Relaxed structures: GdNbO4

A uniaxial stress strained GdNbO4 along [010]. Positive strain is tensile. The atoms and the rest of the lattice relaxed, so that the only stress is the imposed one.

GdNbO4 (C2/c), -2% uniaxial strain along [010], spin-polarized, relaxed in PBEsol:
{"group": "C2/c", "cell": {"a": 7.08, "b": 10.807, "c": 5.107, "beta": 130.98}, "sites": [["Gd", "4e", 0, 0.1294, 0.75], ["Nb", "4e", 0, 0.3955, 0.25], ["O", "8f", 0.1574, 0.2883, 0.1625], ["O", "8f", 0.2417, 0.4689, 0.7031]]}

GdNbO4 (C2/c), -2% uniaxial strain along [010], spin-polarized, relaxed in r2SCAN:
{"group": "C2/c", "cell": {"a": 7.171, "b": 10.896, "c": 5.147, "beta": 131.5}, "sites": [["Gd", "4e", 0, 0.1286, 0.75], ["Nb", "4e", 0, 0.3926, 0.25], ["O", "8f", 0.158, 0.2889, 0.1632], ["O", "8f", 0.2427, 0.4679, 0.6967]]}

GdNbO4 (C2/c), -1% uniaxial strain along [010], spin-polarized, relaxed in PBEsol:
{"group": "C2/c", "cell": {"a": 7.068, "b": 10.917, "c": 5.096, "beta": 131.02}, "sites": [["Gd", "4e", 0, 0.1295, 0.75], ["Nb", "4e", 0, 0.3957, 0.25], ["O", "8f", 0.1567, 0.2894, 0.1613], ["O", "8f", 0.2425, 0.4687, 0.7035]]}

GdNbO4 (C2/c), -1% uniaxial strain along [010], spin-polarized, relaxed in r2SCAN:
{"group": "C2/c", "cell": {"a": 7.161, "b": 11.008, "c": 5.137, "beta": 131.57}, "sites": [["Gd", "4e", 0, 0.1286, 0.75], ["Nb", "4e", 0, 0.3927, 0.25], ["O", "8f", 0.1576, 0.2899, 0.1622], ["O", "8f", 0.2435, 0.4676, 0.6967]]}

GdNbO4 (C2/c), +1% uniaxial strain along [010], spin-polarized, relaxed in PBEsol:
{"group": "C2/c", "cell": {"a": 7.04, "b": 11.138, "c": 5.072, "beta": 131.04}, "sites": [["Gd", "4e", 0, 0.1297, 0.75], ["Nb", "4e", 0, 0.3966, 0.25], ["O", "8f", 0.1555, 0.2917, 0.1592], ["O", "8f", 0.2439, 0.4684, 0.7049]]}

GdNbO4 (C2/c), +1% uniaxial strain along [010], spin-polarized, relaxed in r2SCAN:
{"group": "C2/c", "cell": {"a": 7.139, "b": 11.23, "c": 5.115, "beta": 131.63}, "sites": [["Gd", "4e", 0, 0.1287, 0.75], ["Nb", "4e", 0, 0.3931, 0.25], ["O", "8f", 0.1567, 0.292, 0.1603], ["O", "8f", 0.2452, 0.4671, 0.6974]]}

GdNbO4 (C2/c), +2% uniaxial strain along [010], spin-polarized, relaxed in PBEsol:
{"group": "C2/c", "cell": {"a": 7.029, "b": 11.248, "c": 5.061, "beta": 131.07}, "sites": [["Gd", "4e", 0, 0.1298, 0.75], ["Nb", "4e", 0, 0.3969, 0.25], ["O", "8f", 0.1552, 0.2928, 0.1584], ["O", "8f", 0.2446, 0.4682, 0.7055]]}

GdNbO4 (C2/c), +2% uniaxial strain along [010], spin-polarized, relaxed in r2SCAN:
{"group": "C2/c", "cell": {"a": 7.133, "b": 11.341, "c": 5.108, "beta": 131.73}, "sites": [["Gd", "4e", 0, 0.1286, 0.75], ["Nb", "4e", 0, 0.393, 0.25], ["O", "8f", 0.1566, 0.2929, 0.1596], ["O", "8f", 0.2461, 0.4667, 0.6972]]}

GdNbO4 (C2/c), +2% uniaxial strain along [010], other dimensions held, spin-polarized, relaxed in PBEsol:
{"group": "C2/c", "cell": {"a": 7.053, "b": 11.248, "c": 5.083, "beta": 131.02}, "sites": [["Gd", "4e", 0, 0.1296, 0.75], ["Nb", "4e", 0, 0.3968, 0.25], ["O", "8f", 0.1548, 0.2931, 0.1579], ["O", "8f", 0.2445, 0.4679, 0.704]]}

GdNbO4 (C2/c), +2% uniaxial strain along [010], other dimensions held, spin-polarized, relaxed in r2SCAN:
{"group": "C2/c", "cell": {"a": 7.15, "b": 11.341, "c": 5.126, "beta": 131.61}, "sites": [["Gd", "4e", 0, 0.1285, 0.75], ["Nb", "4e", 0, 0.3931, 0.25], ["O", "8f", 0.1561, 0.2932, 0.159], ["O", "8f", 0.2459, 0.4665, 0.6961]]}
